Relaxed structures: FeIr2Ni

Films of FeIr2Ni with (100) faces were cut to different thicknesses. Each has the bulk's composition, and bare surfaces. The in-plane lattice was held at the bulk's, and all atoms relaxed.

FeIr2Ni (I-4m2), spin-polarized, relaxed in PBEsol:
{"group": "I-4m2", "cell": {"a": 3.639, "c": 7.511}, "sites": [["Fe", "2a", 0, 0, 0], ["Ir", "2b", 0, 0, 0.5], ["Ir", "2c", 0, 0.5, 0.25], ["Ni", "2d", 0, 0.5, 0.75]]}

The (100) surface of FeIr2Ni (I-4m2), 3.6 Å film, spin-polarized, relaxed in PBEsol:
8
Lattice="3.6391 0 0 0 7.5109 0 0 0 14.8195" pbc="T T F"
Fe 1.82 3.937 6.416
Ni 0 1.682 6.456
Ir 0 5.726 6.733
Ir 1.82 7.433 6.73
Ir 1.82 1.97 8.087
Ir 0 3.677 8.09
Fe 0 0.182 8.404
Ni 1.82 5.437 8.363

The (100) surface of FeIr2Ni (I-4m2), 5.5 Å film, spin-polarized, relaxed in PBEsol:
12
Lattice="3.6391 0 0 0 7.5109 0 0 0 16.6391" pbc="T T F"
Fe 1.82 3.823 6.494
Ni 0 1.816 6.607
Ir 0 5.664 6.572
Ir 1.82 7.493 6.579
Ir 1.82 1.898 8.32
Ir 0 3.758 8.32
Ni 1.82 5.583 8.32
Fe 0 7.499 8.32
Ni 0 1.816 10.032
Fe 1.82 3.823 10.146
Ir 0 5.664 10.067
Ir 1.82 7.493 10.06

The (100) surface of FeIr2Ni (I-4m2), 7.3 Å film, spin-polarized, relaxed in PBEsol:
16
Lattice="3.6391 0 0 0 7.5109 0 0 0 18.4586" pbc="T T F"
Fe 1.82 3.837 6.494
Ni 0 1.807 6.578
Ir 0 5.673 6.588
Ir 1.82 7.48 6.58
Ir 0 3.756 8.244
Ir 1.82 1.885 8.271
Fe 0 7.501 8.307
Ni 1.82 5.615 8.355
Ni 0 1.86 10.104
Ir 1.82 0 10.215
Fe 1.82 3.746 10.151
Ir 0 5.641 10.187
Ir 1.82 1.918 11.871
Ir 0 3.725 11.878
Ni 1.82 5.562 11.881
Fe 0 0.082 11.965
